Crystal record: Sc3Co6Cd2In (C2/m)

Sc3Co6Cd2In was derived from ScCo2In (P4/mmm) by replacing 66.7% of the In by Cd in an ordered pattern.

Method
The geometry is from r2SCAN (our DFT code, 500 eV cutoff) under symmetry constraints. Single-point runs followed with PBEsol+SOC (VASP). Values from PBEsol (our DFT code) follow a separate relaxation.

Computing times, on virtual CPUs of a shared AMD EPYC server
Method | k-points | One run
r2SCAN (our DFT code) | 6×6×5 | 79 s on 4 CPUs
PBEsol (our DFT code) | 6×6×5 | 2.1 min on 1 CPU
PBEsol+SOC (VASP) | 6×6×5 | not given
PBEsol+DMFT (w2dynamics) | 8×8×6 | not given
One run is the wall time to compute the 12-atom cell from scratch, at fixed geometry with those k-points, plus any analysis of its bands, orbitals and charges, which differs between methods. DMFT's k-points and times are for primitive cells, which can have fewer atoms, and one run covers its bands and all the iterations of its loop.

r2SCAN tends to overstate a metal's moments. The density of states is a broadened average over interpolated bands, and can be 20% or more from the value at the Fermi level itself. The spins were started parallel, and another order may lie lower.

Structure
The crystal is monoclinic (C2/m). Its primitive cell in POSCAR format:
Sc3Co6Cd2In
1.0
4.3774 0.0077 3.1935
0.0077 4.3774 3.1935
-4.3848 -4.3848 3.1931
Sc Co Cd In
3 6 2 1
Direct
0 0 0
0.3338 0.3338 0.3277
0.6662 0.6662 0.6723
0 0.5 0
0.3428 0.8336 0.3383
0.6572 0.1664 0.6617
0.5 0 0
0.8336 0.3428 0.3383
0.1664 0.6572 0.6617
0.1616 0.1616 0.6681
0.8384 0.8384 0.3319
0.5 0.5 0

Stability
At 0 K, r2SCAN finds no imaginary vibration at the zone centre.

Properties
Property | r2SCAN | PBEsol | PBEsol+SOC
Formation energy (eV/atom) | −0.002 | −0.101 | n/a
Spin moment per atom (μB) | 0.42 | 0.09 | 0.08
Volume per atom (Å³) | 15.30 | 14.21 | n/a
Bulk modulus (GPa) | n/a | 142 | n/a
Density of states within 0.4 eV of E_F (states/eV per atom) | 0.66 | 1.06 | 1.07
Shear modulus (GPa) | n/a | 61 | n/a

It has no band gap in r2SCAN, and the states at the Fermi level are mainly Co d. Dynamical mean-field theory (PBEsol+DMFT in w2dynamics; U = 7.3 eV and J = 0.88 eV on Co d) describes the paramagnet at 600 K. Such results depend on U and J. The paramagnet is a Fermi liquid. It has a mass enhancement of 1.6 and no large unscreened d moment.